Relaxed structures: RuAl

One point defect at a time was put into RuAl: Ru vacancy; Al-on-Ru antisite. The perfect cell has 32 atoms. Its lattice was held, and the atoms relaxed.

RuAl (Pm-3m), relaxed in PBEsol (CP2K):
{"group": "Pm-3m", "cell": {"a": 2.99}, "sites": [["Al", "1a", 0, 0, 0], ["Ru", "1b", 0.5, 0.5, 0.5]]}

A neutral Al-on-Ru antisite in RuAl (Pm-3m), 32-atom cell, relaxed in PBEsol (CP2K):
{"group": "Fm-3m", "cell": {"a": 11.959}, "sites": [["Al", "4b", 0, 0, 0.5], ["Al", "32f", 0.124, 0.124, 0.124], ["Al", "32f", 0.1301, 0.1301, 0.3699], ["Ru", "4a", 0, 0, 0], ["Ru", "8c", 0.25, 0.25, 0.25], ["Ru", "24d", 0, 0.25, 0.25], ["Ru", "24e", 0, 0, 0.2569]]}
